Relaxed structures: KLaTa2O6

In KLaTa2O6, every K atom was replaced by Li or Na. Each began in the structure of KLaTa2O6, and the atoms and the lattice relaxed within its symmetry.

KLaTa2O6 (P4/mmm), relaxed in PBEsol (VASP):
{"group": "P4/mmm", "cell": {"a": 4.023, "c": 7.991}, "sites": [["K", "1c", 0.5, 0.5, 0], ["La", "1d", 0.5, 0.5, 0.5], ["O", "1a", 0, 0, 0], ["O", "1b", 0, 0, 0.5], ["O", "4i", 0, 0.5, 0.2673], ["Ta", "2g", 0, 0, 0.2485]]}
